Relaxed structures: GeTe

The crystal structure of GeTe was changed from rocksalt to NiAs type or zinc blende. The composition was held, and the atoms and the lattice relaxed within each structure's symmetry.

GeTe (P63/mmc), unstable to distortion according to a learned potential, relaxed in PBE (Quantum ESPRESSO):
{"group": "P6_3/mmc", "cell": {"a": 4.192, "c": 7.296}, "sites": [["Ge", "2a", 0, 0, 0], ["Te", "2c", "1/3", "2/3", 0.25]]}

GeTe (F-43m), unstable to distortion according to a learned potential, relaxed in PBE (Quantum ESPRESSO):
{"group": "F-43m", "cell": {"a": 6.756}, "sites": [["Ge", "4a", 0, 0, 0], ["Te", "4d", 0.25, 0.25, 0.75]]}

GeTe (F-43m), unstable to distortion according to a learned potential, relaxed in r2SCAN (VASP):
{"group": "F-43m", "cell": {"a": 6.706}, "sites": [["Ge", "4a", 0, 0, 0], ["Te", "4d", 0.25, 0.25, 0.75]]}
